Trigonal Sc2SeTe2 from first principles

This crystal was built from Sb2SeTe2 (R3m; itself made from Sb2Te3 by substitution) by replacing Sb by Sc.

Method
PBE+D3(BJ): plane-wave DFT (VASP), gave the structure
G0W0@PBE: many-body GW (VASP), at the PBE+D3(BJ) geometry
MACE-MPA-0+D3(BJ): machine-learned potential, relaxed for itself

Computing times, on virtual CPUs of a shared server
Method | k-points | One run
PBE+D3(BJ) (VASP) | 7×7×7 | 77 s on 1 CPU
r2SCAN0 (VASP) | 4×4×4 | 6.8 min on 6 CPUs
G0W0@PBE (VASP) | 3×3×3 | 7.3 min on 8 CPUs
MACE-MPA-0+D3(BJ) | n/a | under 1 s on 1 CPU
One run is the wall time to compute the 5-atom cell from scratch, at fixed geometry with those k-points, plus any analysis of its bands, orbitals and charges, which differs between methods.

The G0W0@PBE k-mesh misses a band edge, which was reached by a step of 0.31 eV along the PBE+D3(BJ) bands. Spin-orbit coupling is left out of the properties listed below, though the crystal holds Te.

Structure
The crystal is trigonal (R3m). Its primitive cell in POSCAR format:
Sc2SeTe2
1.0
3.9994 0 0
-1.9997 -3.4636 0
0 2.3091 -9.7205
Se Sc Te
1 2 2
Direct
0.7779 0.5559 0.3338
0.6032 0.2063 0.8095
0.4018 0.8036 0.2054
0.215 0.43 0.645
0.0021 0.0041 0.0062

Properties
Band gap (eV): PBE+D3(BJ) gives 0.41, G0W0@PBE gives 1.33
Formation energy (eV/atom): PBE+D3(BJ) gives −1.329, MACE-MPA-0+D3(BJ) gives −1.334
Volume per atom (Å³): PBE+D3(BJ) gives 26.93, MACE-MPA-0+D3(BJ) gives 26.64
Bulk modulus (GPa): PBE+D3(BJ) gives 36, MACE-MPA-0+D3(BJ) gives 27
Harmonic-mean electron mass (m_e): PBE+D3(BJ) gives 0.467

In PBE+D3(BJ) the gap is indirect; the valence edge is mainly Te p; the conduction edge is mainly Sc d. The hybrid r2SCAN0 in the program VASP disagrees on the band gap, giving 2.03 eV.

Stability
At 0 K, PBE+D3(BJ) finds no imaginary vibration at the zone centre.